Crystal record: ZrTa2TiSi4 (Pmmm)

The starting structure is that of TiSi (Pmm2), with 1/2 of the Ti replaced by Ta and 1/4 of the Ti replaced by Zr in one ordered arrangement.

We optimised the atoms and lattice with plane-wave PBEsol in Quantum ESPRESSO, keeping the symmetry. We then ran r2SCAN (VASP) on the result. For comparison we relaxed it with the machine-learned potential PET-OMat-S and PBE (VASP).

Computing times, on virtual CPUs of a shared server
Method | k-points | One run
PBEsol (Quantum ESPRESSO) | 10×5×8 | 3.1 min on 8 CPUs
PBE (VASP) | 10×5×8 | not given
r2SCAN (VASP) | 10×5×8 | not given
PET-OMat-S | n/a | under 1 s on 1 CPU
One run is the wall time to compute the 8-atom cell from scratch, at fixed geometry with those k-points, plus any analysis of its bands, orbitals and charges, which differs between methods.

A machine-learned potential finds that this structure, once disturbed, distorts and gains at least 274 meV per atom. The density of states is a broadened average over interpolated bands, and can be 20% or more from the value at the Fermi level itself. The k-mesh alone can make changes of about 3% in the density of states, so its trend here is hardly resolved.

The crystal is orthorhombic (Pmmm). Its primitive cell in fractional coordinates:
a, b, c = 3.623, 7.532, 4.573 Å; α, β, γ = 90°, 90°, 90°
Si 0 0.7371 0.5508
Si 0 0.2629 0.5508
Si 0.5 0.2536 0.0508
Si 0.5 0.7464 0.0508
Ti 0.5 0.5 0.5508
Zr 0.5 0 0.5508
Ta 0 0.5 0.0508
Ta 0 0 0.0508

Property | PBEsol | PET-OMat-S | r2SCAN | PBE
Formation energy (eV/atom) | −0.443 | −0.364 | n/a | −0.366
Volume per atom (Å³) | 15.60 | 16.15 | n/a | 16.12
Bulk modulus (GPa) | n/a | 152 | n/a | n/a
Density of states at E_F (states/eV per atom) | 0.49 | n/a | 0.42 | 0.50

It has no band gap in PBEsol.

At 0 K, PET-OMat-S finds it unstable, with imaginary vibration at the zone centre (down to 57i cm⁻¹).